CdN4 (C2/m)

This crystal was modelled from CdP4 (P21/c) by replacing P by N.

PBEsol: plane-wave DFT (VASP), gave the structure
PET-MAD-S 1.6: machine-learned potential, relaxed for itself

Computing times, on virtual CPUs of a shared server
Method | k-points | One run
PBEsol (VASP) | 7×7×5 | 2.5 min on 1 CPU
revTPSS (VASP) | 7×7×5 | 5.2 min on 2 CPUs
HSEsol (VASP) | 4×4×3 | 8.6 min on 8 CPUs
PET-MAD-S 1.6 | n/a | under 1 s on 1 CPU
One run is the wall time to compute the 10-atom cell from scratch, at fixed geometry with those k-points, plus any analysis of its bands, orbitals and charges, which differs between methods.

An atom moved by 0.9 Å as the cell relaxed, so its bonds may not be those that it was built with. A machine-learned potential finds that this structure, once disturbed, distorts and gains at least 30 meV per atom.

Property | Method and value
Formation energy (eV/atom) | PBEsol gives 0.473, PET-MAD-S 1.6 gives 0.556
Volume per atom (Å³) | PBEsol gives 10.83, PET-MAD-S 1.6 gives 10.98

It has no band gap in PBEsol. Local-orbital LDA in the program SIESTA disagrees on the formation energy, giving 0.046 eV/atom.

At 0 K, PET-MAD-S 1.6 finds it unstable against strain. In PBEsol it is unstable against its elements.

data_CdN4
_symmetry_space_group_name_H-M 'C2/m'
_symmetry_Int_Tables_number 12
_cell_length_a 6.446
_cell_length_b 3.876
_cell_length_c 4.424
_cell_angle_alpha 90
_cell_angle_beta 101.47
_cell_angle_gamma 90
loop_
_atom_site_label
_atom_site_fract_x
_atom_site_fract_y
_atom_site_fract_z
N1 0.2276 0.3239 0.3617
Cd1 0 0 0

Cd has 4 N at 2.31 Å.